Relaxed structures: Ba5CrN5

In Ba5CrN5, one Ba atom in 20 (site 2 of 4) was replaced by Na, Cs or La. All runs used one cell of 44 atoms, in which the atoms and the lattice relaxed.

Ba5CrN5 (C2/m), relaxed in r2SCAN:
{"group": "C2/m", "cell": {"a": 10.587, "b": 11.733, "c": 9.462, "beta": 111.18}, "sites": [["Ba", "4i", 0.0771, 0, 0.2002], ["Ba", "4i", 0.1109, 0.5, 0.3839], ["Ba", "4i", 0.1636, 0.5, 0.9931], ["Ba", "8j", 0.171, 0.2647, 0.759], ["Cr", "4g", 0, 0.2429, 0], ["N", "4i", 0.1505, 0.5, 0.6896], ["N", "8j", 0.0586, 0.3285, 0.1606], ["N", "8j", 0.1294, 0.1542, 0.9924]]}

Ba5CrN5 (C2/m), relaxed in PBEsol:
{"group": "C2/m", "cell": {"a": 10.444, "b": 11.619, "c": 9.304, "beta": 111.09}, "sites": [["Ba", "4i", 0.0757, 0, 0.1997], ["Ba", "4i", 0.1131, 0.5, 0.3845], ["Ba", "4i", 0.1627, 0.5, 0.9939], ["Ba", "8j", 0.1706, 0.2653, 0.7573], ["Cr", "4g", 0, 0.2428, 0], ["N", "4i", 0.15, 0.5, 0.6908], ["N", "8j", 0.0585, 0.3289, 0.1631], ["N", "8j", 0.1311, 0.153, 0.9929]]}

Ba5CrN5 (C2/m), relaxed in r2SCAN+rVV10:
{"group": "C2/m", "cell": {"a": 10.524, "b": 11.675, "c": 9.371, "beta": 111.1}, "sites": [["Ba", "4i", 0.0758, 0, 0.2017], ["Ba", "4i", 0.1127, 0.5, 0.3843], ["Ba", "4i", 0.1636, 0.5, 0.9935], ["Ba", "8j", 0.1705, 0.2648, 0.7563], ["Cr", "4g", 0, 0.2424, 0], ["N", "4i", 0.1504, 0.5, 0.6891], ["N", "8j", 0.0589, 0.3281, 0.1621], ["N", "8j", 0.1299, 0.1535, 0.9922]]}

Na substituting for Ba (site 2 of 4) in Ba5CrN5 (C2/m), 1 in 20, spin-polarized, relaxed in r2SCAN:
44
Lattice="-10.5345 0 0.0063 1.9112 -5.8598 8.8133 1.9112 5.8598 8.8133" pbc="T T T"
Na -7.346 0 0.206
Ba 0.157 0 1.749
N -7.938 0 2.836
Ba -5.452 0 3.294
Ba -8.461 0 5.486
N -5.973 0 6.067
Ba -0.711 -3.122 6.692
Ba -5.986 -2.838 6.722
Ba -5.986 2.838 6.722
Ba -0.711 3.122 6.692
Ba -3.504 0 7.026
N -3.355 -3.813 7.362
N -8.684 -2.024 7.418
N -8.684 2.024 7.418
N -3.355 3.813 7.362
N -1.948 -1.772 8.734
N -1.948 1.772 8.734
N -7.238 -4.082 8.761
Cr 1.915 -3.029 8.827
Cr -3.329 -2.833 8.795
Ba -6.859 0 8.754
Cr -3.329 2.833 8.795
Cr 1.915 3.029 8.827
N -7.238 4.082 8.761
N 0.507 -4.054 8.887
N -4.738 -1.81 8.857
Ba 0.175 0 8.885
N -4.738 1.81 8.857
N 0.507 4.054 8.887
N -3.215 -3.813 10.223
N 1.997 -2.031 10.25
N 1.997 2.031 10.25
N -3.215 3.813 10.223
Ba -3.224 0 10.571
Ba -5.939 -3.161 10.902
Ba -0.717 -2.749 10.934
Ba -0.717 2.749 10.934
Ba -5.939 3.161 10.902
N -0.733 0 11.548
Ba 1.803 0 12.188
Ba -1.338 0 14.275
N 1.19 0 14.837
Ba -6.86 0 15.904
Ba 0.111 0 17.565

Na substituting for Ba (site 2 of 4) in Ba5CrN5 (C2/m), 1 in 20, spin-polarized, relaxed in PBEsol:
44
Lattice="-10.394 0 -0.0033 1.8936 -5.8037 8.6759 1.8936 5.8037 8.6759" pbc="T T T"
Na -7.2 0 0.173
Ba 0.143 0 1.721
N -7.825 0 2.781
Ba -5.343 0 3.255
Ba -8.383 0 5.378
N -5.894 0 5.985
Ba -0.707 -3.086 6.567
Ba -5.896 -2.792 6.595
Ba -5.896 2.792 6.595
Ba -0.707 3.086 6.567
Ba -3.43 0 6.911
N -3.303 -3.793 7.236
N -3.303 3.793 7.236
N -8.556 -2 7.258
N -8.556 2 7.258
N -7.116 -4.049 8.61
N -1.904 -1.745 8.603
Ba -6.773 0 8.608
N -1.904 1.745 8.603
N -7.116 4.049 8.61
N 0.493 -4.029 8.736
Cr -8.497 -2.998 8.676
Cr -3.281 -2.81 8.665
N -4.686 -1.786 8.717
Ba 0.191 0 8.726
N -4.686 1.786 8.717
Cr -3.281 2.81 8.665
Cr -8.497 2.998 8.676
N 0.493 4.029 8.736
N -3.171 -3.779 10.099
N 1.973 -2 10.099
N 1.973 2 10.099
N -3.171 3.779 10.099
Ba -3.172 0 10.389
Ba -5.863 -3.14 10.74
Ba -5.863 3.14 10.74
Ba -0.688 -2.725 10.777
Ba -0.688 2.725 10.777
N -0.699 0 11.362
Ba 1.798 0 11.986
Ba -1.315 0 14.06
N 1.173 0 14.612
Ba -6.751 0 15.656
Ba 0.141 0 17.307

Na substituting for Ba (site 2 of 4) in Ba5CrN5 (C2/m), 1 in 20, spin-polarized, relaxed in r2SCAN+rVV10:
44
Lattice="-10.4666 0 -0.0082 1.9109 -5.8297 8.736 1.9109 5.8297 8.736" pbc="T T T"
Na -7.275 0 0.195
Ba 0.141 0 1.749
N -7.882 0 2.802
Ba -5.392 0 3.264
Ba -8.422 0 5.422
N -5.927 0 6
Ba -0.694 -3.104 6.604
Ba -5.936 -2.82 6.627
Ba -5.936 2.82 6.627
Ba -0.694 3.104 6.604
Ba -3.451 0 6.941
N -3.328 -3.793 7.278
N -8.615 -2.019 7.324
N -8.615 2.019 7.324
N -3.328 3.793 7.278
N -1.919 -1.758 8.65
N -1.919 1.758 8.65
N -7.171 -4.07 8.669
Cr -8.551 -3.021 8.741
Cr -3.299 -2.816 8.711
Ba -6.805 0 8.669
Cr -3.299 2.816 8.711
Cr -8.551 3.021 8.741
N -7.171 4.07 8.669
N 0.509 -4.044 8.807
N -4.702 -1.791 8.772
Ba 0.188 0 8.799
N -4.702 1.791 8.772
N 0.509 4.044 8.807
N -3.188 -3.79 10.142
N -3.188 3.79 10.142
N 1.995 -2.026 10.172
N 1.995 2.026 10.172
Ba -3.207 0 10.481
Ba -5.891 -3.146 10.82
Ba -5.891 3.146 10.82
Ba -0.699 -2.736 10.859
Ba -0.699 2.736 10.859
N -0.713 0 11.447
Ba 1.824 0 12.08
Ba -1.329 0 14.144
N 1.202 0 14.705
Ba -6.77 0 15.736
Ba 0.15 0 17.409

Cs substituting for Ba (site 2 of 4) in Ba5CrN5 (C2/m), 1 in 20, spin-polarized, relaxed in r2SCAN:
44
Lattice="-10.6602 0 0.0194 1.9229 -5.921 8.791 1.9229 5.921 8.791" pbc="T T T"
Ba 0.202 0 1.726
N -8.076 0 2.901
Ba -5.581 0 3.286
Ba -8.609 0 5.514
N -6.081 0 6.1
Ba -0.739 -3.115 6.684
Ba -6.104 -2.773 6.726
Ba -6.104 2.773 6.726
Ba -0.739 3.115 6.684
Ba -3.571 0 7.02
N -3.353 -3.728 7.297
N -3.353 3.728 7.297
N -8.859 -1.992 7.437
N -8.859 1.992 7.437
N -7.409 -4.035 8.75
N -7.409 4.035 8.75
Cr 1.87 -3.014 8.824
Cr -3.353 -2.817 8.769
N -1.976 -1.749 8.752
Ba -6.958 0 8.787
N -1.976 1.749 8.752
Cr -3.353 2.817 8.769
Cr 1.87 3.014 8.824
N 0.477 -4.073 8.882
N -4.789 -1.815 8.857
Ba 0.164 0 8.898
N -4.789 1.815 8.857
N 0.477 4.073 8.882
N -3.248 -3.847 10.165
N -3.248 3.847 10.165
N 1.967 -2.027 10.256
N 1.967 2.027 10.256
Ba -3.268 0 10.568
Ba -6.033 -3.203 10.853
Ba -0.76 -2.764 10.93
Ba -0.76 2.764 10.93
Ba -6.033 3.203 10.853
N -0.755 0 11.596
Ba 1.805 0 12.176
Ba -1.311 0 14.231
N 1.208 0 14.864
Ba -6.992 0 15.888
Cs -3.225 0 17.349
Ba 0.252 0 17.528

Cs substituting for Ba (site 2 of 4) in Ba5CrN5 (C2/m), 1 in 20, spin-polarized, relaxed in PBEsol:
44
Lattice="-10.5203 0 0.007 1.9077 -5.8611 8.6545 1.9077 5.8611 8.6545" pbc="T T T"
Ba 0.175 0 1.707
N -7.959 0 2.826
Ba -5.466 0 3.243
Ba -8.523 0 5.399
N -6 0 6.011
Ba -0.731 -3.078 6.558
Ba -6.008 -2.738 6.603
Ba -6.008 2.738 6.603
Ba -0.731 3.078 6.558
Ba -3.497 0 6.899
N -3.298 -3.708 7.169
N -3.298 3.708 7.169
N -8.721 -1.971 7.275
N -8.721 1.971 7.275
N -7.283 -4.009 8.6
Cr -3.303 -2.792 8.636
N -1.928 -1.724 8.619
Ba -6.872 0 8.631
N -1.928 1.724 8.619
Cr -3.303 2.792 8.636
N -7.283 4.009 8.6
N 0.469 -4.047 8.73
Cr 1.857 -2.986 8.676
N -4.734 -1.789 8.714
Ba 0.182 0 8.737
N -4.734 1.789 8.714
Cr 1.857 2.986 8.676
N 0.469 4.047 8.73
N -3.206 -3.812 10.037
N -3.206 3.812 10.037
N 1.947 -1.999 10.105
N 1.947 1.999 10.105
Ba -3.204 0 10.387
Ba -5.952 -3.179 10.688
Ba -5.952 3.179 10.688
Ba -0.726 -2.743 10.773
Ba -0.726 2.743 10.773
N -0.717 0 11.405
Ba 1.798 0 11.973
Ba -1.287 0 14.026
N 1.194 0 14.632
Ba -6.882 0 15.643
Cs -3.149 0 17.096
Ba 0.262 0 17.269

Cs substituting for Ba (site 2 of 4) in Ba5CrN5 (C2/m), 1 in 20, spin-polarized, relaxed in r2SCAN+rVV10:
44
Lattice="-10.5995 0 0.0009 1.927 -5.8901 8.7068 1.927 5.8901 8.7068" pbc="T T T"
Ba 0.18 0 1.727
N -8.026 0 2.855
Ba -5.527 0 3.246
Ba -8.569 0 5.442
N -6.036 0 6.016
Ba -0.716 -3.098 6.589
Ba -6.054 -2.763 6.625
Ba -6.054 2.763 6.625
Ba -0.716 3.098 6.589
Ba -3.521 0 6.924
N -3.322 -3.703 7.199
N -3.322 3.703 7.199
N -8.79 -1.988 7.336
N -8.79 1.988 7.336
N -7.347 -4.027 8.649
N -7.347 4.027 8.649
Cr 1.875 -3.007 8.741
Cr -3.32 -2.796 8.673
N -1.943 -1.734 8.657
Ba -6.908 0 8.688
N -1.943 1.734 8.657
Cr -3.32 2.796 8.673
Cr 1.875 3.007 8.741
N 0.483 -4.061 8.797
N -4.752 -1.795 8.761
Ba 0.178 0 8.807
N -4.752 1.795 8.761
N 0.483 4.061 8.797
N -3.219 -3.823 10.071
N -3.219 3.823 10.071
N 1.971 -2.024 10.174
N 1.971 2.024 10.174
Ba -3.244 0 10.473
Ba -5.985 -3.185 10.758
Ba -0.741 -2.752 10.847
Ba -0.741 2.752 10.847
Ba -5.985 3.185 10.758
N -0.732 0 11.482
Ba 1.832 0 12.062
Ba -1.297 0 14.095
N 1.229 0 14.716
Ba -6.901 0 15.705
Cs -3.172 0 17.179
Ba 0.286 0 17.358

La substituting for Ba (site 2 of 4) in Ba5CrN5 (C2/m), 1 in 20, spin-polarized, relaxed in r2SCAN:
44
Lattice="-10.486 0 0.0604 1.8571 -5.818 8.884 1.8571 5.818 8.884" pbc="T T T"
La -7.11 0 0.325
Ba 0.082 0 1.799
N -7.772 0 2.521
Ba -5.293 0 3.486
Ba -8.476 0 5.532
N -6.021 0 6.112
Ba -0.775 -3.098 6.752
Ba -6.016 -2.781 6.758
Ba -6.016 2.781 6.758
Ba -0.775 3.098 6.752
Ba -3.524 0 7.159
N -3.555 -3.903 7.536
N -8.661 -2.021 7.525
N -8.661 2.021 7.525
N -3.555 3.903 7.536
N -2.016 -1.846 8.832
N -2.016 1.846 8.832
N -7.172 -4.093 8.884
Cr -8.581 -3.02 8.941
Cr -3.428 -2.867 8.923
Ba -6.903 0 8.857
Cr -3.428 2.867 8.923
Cr -8.581 3.02 8.941
N -7.172 4.093 8.884
N 0.508 -4.045 8.963
N -4.79 -1.788 8.995
Ba 0.114 0 8.963
N -4.79 1.788 8.995
N 0.508 4.045 8.963
N -3.375 -3.876 10.338
N 1.977 -2.001 10.277
N 1.977 2.001 10.277
N -3.375 3.876 10.338
Ba -3.251 0 10.688
Ba -0.729 -2.746 11.036
Ba -0.729 2.746 11.036
Ba -5.983 -3.001 11.122
Ba -5.983 3.001 11.122
N -0.742 0 11.586
Ba 1.722 0 12.334
Ba -1.444 0 14.384
N 1.058 0 15.043
Ba -6.883 0 16.017
Ba 0.168 0 17.711

La substituting for Ba (site 2 of 4) in Ba5CrN5 (C2/m), 1 in 20, spin-polarized, relaxed in PBEsol:
44
Lattice="-10.3588 0 0.0352 1.8549 -5.7645 8.709 1.8549 5.7645 8.709" pbc="T T T"
La -6.985 0 0.277
Ba 0.084 0 1.765
N -7.68 0 2.491
Ba -5.204 0 3.407
Ba -8.377 0 5.391
N -5.931 0 5.992
Ba -0.75 -3.074 6.602
Ba -5.919 -2.752 6.588
Ba -5.919 2.752 6.588
Ba -0.75 3.074 6.602
Ba -3.447 0 7.006
N -8.529 -2.003 7.315
N -8.529 2.003 7.315
N -3.5 -3.889 7.359
N -3.5 3.889 7.359
N -7.046 -4.066 8.693
Cr -8.453 -2.994 8.738
Cr -3.371 -2.846 8.739
N -1.96 -1.826 8.652
Ba -6.808 0 8.666
N -1.96 1.826 8.652
Cr -3.371 2.846 8.739
Cr -8.453 2.994 8.738
N -7.046 4.066 8.693
N 0.509 -4.02 8.777
N -4.728 -1.762 8.801
Ba 0.14 0 8.764
N -4.728 1.762 8.801
N 0.509 4.02 8.777
N 1.963 -1.979 10.102
N 1.963 1.979 10.102
N -3.333 -3.847 10.157
N -3.333 3.847 10.157
Ba -3.205 0 10.461
Ba -0.695 -2.718 10.824
Ba -0.695 2.718 10.824
Ba -5.891 -2.984 10.903
Ba -5.891 2.984 10.903
N -0.704 0 11.343
Ba 1.748 0 12.085
Ba -1.411 0 14.074
N 1.079 0 14.744
Ba -6.74 0 15.683
Ba 0.212 0 17.362

La substituting for Ba (site 2 of 4) in Ba5CrN5 (C2/m), 1 in 20, spin-polarized, relaxed in r2SCAN+rVV10:
44
Lattice="-10.4255 0 0.0506 1.8542 -5.7859 8.8032 1.8542 5.7859 8.8032" pbc="T T T"
La -7.05 0 0.307
Ba 0.075 0 1.798
N -7.727 0 2.524
Ba -5.233 0 3.457
Ba -8.437 0 5.448
N -5.98 0 6.049
Ba -0.765 -3.082 6.666
Ba -5.974 -2.765 6.667
Ba -5.974 2.765 6.667
Ba -0.765 3.082 6.666
Ba -3.481 0 7.078
N -8.605 -2.016 7.429
N -8.605 2.016 7.429
N -3.539 -3.895 7.464
N -3.539 3.895 7.464
N -1.993 -1.833 8.743
N -1.993 1.833 8.743
N -7.114 -4.077 8.794
Cr -8.522 -3.008 8.848
Cr -3.403 -2.85 8.841
Ba -6.859 0 8.767
Cr -3.403 2.85 8.841
Cr -8.522 3.008 8.848
N -7.114 4.077 8.794
N 0.509 -4.031 8.881
N -4.761 -1.772 8.91
Ba 0.121 0 8.862
N -4.761 1.772 8.91
N 0.509 4.031 8.881
N 1.97 -1.99 10.193
N 1.97 1.99 10.193
N -3.351 -3.85 10.26
N -3.351 3.85 10.26
Ba -3.24 0 10.6
Ba -5.942 -2.986 11.04
Ba -0.716 -2.729 10.954
Ba -0.716 2.729 10.954
Ba -5.942 2.986 11.04
N -0.729 0 11.485
Ba 1.741 0 12.218
Ba -1.439 0 14.237
N 1.066 0 14.898
Ba -6.811 0 15.846
Ba 0.192 0 17.554
